Relaxed structures: AgAlTe2

In AgAlTe2, every Te atom was replaced by S or Se. Each began in the structure of AgAlTe2, and the atoms and the lattice relaxed within its symmetry.

AgAlTe2 (I-42d), relaxed in PBE+D3(BJ) (SIESTA):
{"group": "I-42d", "cell": {"a": 6.381, "c": 12.008}, "sites": [["Ag", "4a", 0, 0, 0], ["Al", "4b", 0, 0, 0.5], ["Te", "8d", 0.2292, 0.75, 0.625]]}

AgAlS2 (I-42d), relaxed in PBE+D3(BJ) (SIESTA):
{"group": "I-42d", "cell": {"a": 5.743, "c": 10.248}, "sites": [["Ag", "4a", 0, 0, 0], ["Al", "4b", 0, 0, 0.5], ["S", "8d", 0.2085, 0.75, 0.625]]}

AgAlSe2 (I-42d), relaxed in PBE+D3(BJ) (SIESTA):
{"group": "I-42d", "cell": {"a": 6.042, "c": 10.84}, "sites": [["Ag", "4a", 0, 0, 0], ["Al", "4b", 0, 0, 0.5], ["Se", "8d", 0.2144, 0.75, 0.625]]}
